Relaxed structures: Cd5Zn2S6Se

In Cd5Zn2S6Se, every Zn atom was replaced by Be, Mg, Hg or Pb. Each began in the structure of Cd5Zn2S6Se, and the atoms and the lattice relaxed within its symmetry.

Cd5Zn2S6Se (R3m), relaxed in LDA (SIESTA):
{"group": "R3m", "cell": {"a": 3.994, "c": 68.732}, "sites": [["Cd", "3a", 0, 0, 0.143], ["Cd", "3a", 0, 0, 0.2871], ["Cd", "3a", 0, 0, 0.4273], ["Cd", "3a", 0, 0, 0.7116], ["Cd", "3a", 0, 0, 0.8586], ["S", "3a", 0, 0, 0.0321], ["S", "3a", 0, 0, 0.179], ["S", "3a", 0, 0, 0.3233], ["S", "3a", 0, 0, 0.4633], ["S", "3a", 0, 0, 0.6076], ["S", "3a", 0, 0, 0.7477], ["Se", "3a", 0, 0, 0.8964], ["Zn", "3a", 0, 0, 0.5744], ["Zn", "3a", 0, 0, 0.9988]]}

Cd5Be2S6Se (R3m), relaxed in PBEsol (VASP):
{"group": "R3m", "cell": {"a": 3.939, "c": 68.961}, "sites": [["Be", "3a", 0, 0, 0.576], ["Be", "3a", 0, 0, 0.9983], ["Cd", "3a", 0, 0, 0.1444], ["Cd", "3a", 0, 0, 0.2872], ["Cd", "3a", 0, 0, 0.4268], ["Cd", "3a", 0, 0, 0.7093], ["Cd", "3a", 0, 0, 0.8621], ["S", "3a", 0, 0, 0.028], ["S", "3a", 0, 0, 0.1805], ["S", "3a", 0, 0, 0.3235], ["S", "3a", 0, 0, 0.4629], ["S", "3a", 0, 0, 0.6058], ["S", "3a", 0, 0, 0.7453], ["Se", "3a", 0, 0, 0.8999]]}

Cd5Mg2S6Se (R3m), relaxed in PBEsol (VASP):
{"group": "R3m", "cell": {"a": 4.119, "c": 70.416}, "sites": [["Cd", "3a", 0, 0, 0.1432], ["Cd", "3a", 0, 0, 0.2869], ["Cd", "3a", 0, 0, 0.5724], ["Cd", "3a", 0, 0, 0.7129], ["Cd", "3a", 0, 0, 0.8578], ["Mg", "3a", 0, 0, 0.0003], ["Mg", "3a", 0, 0, 0.4265], ["S", "3a", 0, 0, 0.2511], ["S", "3a", 0, 0, 0.3918], ["S", "3a", 0, 0, 0.5365], ["S", "3a", 0, 0, 0.6771], ["S", "3a", 0, 0, 0.822], ["S", "3a", 0, 0, 0.9657], ["Se", "3a", 0, 0, 0.1058]]}

Cd5Hg2S6Se (R3m), relaxed in PBEsol (VASP):
{"group": "R3m", "cell": {"a": 4.162, "c": 71.356}, "sites": [["Cd", "3a", 0, 0, 0.1415], ["Cd", "3a", 0, 0, 0.2867], ["Cd", "3a", 0, 0, 0.428], ["Cd", "3a", 0, 0, 0.7145], ["Cd", "3a", 0, 0, 0.855], ["Hg", "3a", 0, 0, 0.0008], ["Hg", "3a", 0, 0, 0.5734], ["S", "3a", 0, 0, 0.0365], ["S", "3a", 0, 0, 0.177], ["S", "3a", 0, 0, 0.3222], ["S", "3a", 0, 0, 0.4635], ["S", "3a", 0, 0, 0.6088], ["S", "3a", 0, 0, 0.75], ["Se", "3a", 0, 0, 0.892]]}

Cd5Pb2S6Se (R3m), unstable to distortion according to a learned potential, relaxed in PBEsol (VASP):
{"group": "R3m", "cell": {"a": 4.167, "c": 77.114}, "sites": [["Cd", "3a", 0, 0, 0.1504], ["Cd", "3a", 0, 0, 0.2796], ["Cd", "3a", 0, 0, 0.57], ["Cd", "3a", 0, 0, 0.713], ["Cd", "3a", 0, 0, 0.8601], ["Pb", "3a", 0, 0, 0.4292], ["Pb", "3a", 0, 0, 0.9957], ["S", "3a", 0, 0, 0.2464], ["S", "3a", 0, 0, 0.39], ["S", "3a", 0, 0, 0.5366], ["S", "3a", 0, 0, 0.6798], ["S", "3a", 0, 0, 0.8268], ["S", "3a", 0, 0, 0.9567], ["Se", "3a", 0, 0, 0.1156]]}

Cd5Pb2S6Se (R3m), unstable to distortion according to a learned potential, relaxed in LDA (SIESTA):
{"group": "R3m", "cell": {"a": 4.106, "c": 76.253}, "sites": [["Cd", "3a", 0, 0, 0.1397], ["Cd", "3a", 0, 0, 0.2869], ["Cd", "3a", 0, 0, 0.4302], ["Cd", "3a", 0, 0, 0.7209], ["Cd", "3a", 0, 0, 0.8491], ["Pb", "3a", 0, 0, 0.0049], ["Pb", "3a", 0, 0, 0.5709], ["S", "3a", 0, 0, 0.0438], ["S", "3a", 0, 0, 0.1728], ["S", "3a", 0, 0, 0.3199], ["S", "3a", 0, 0, 0.4633], ["S", "3a", 0, 0, 0.6099], ["S", "3a", 0, 0, 0.7539], ["Se", "3a", 0, 0, 0.8837]]}
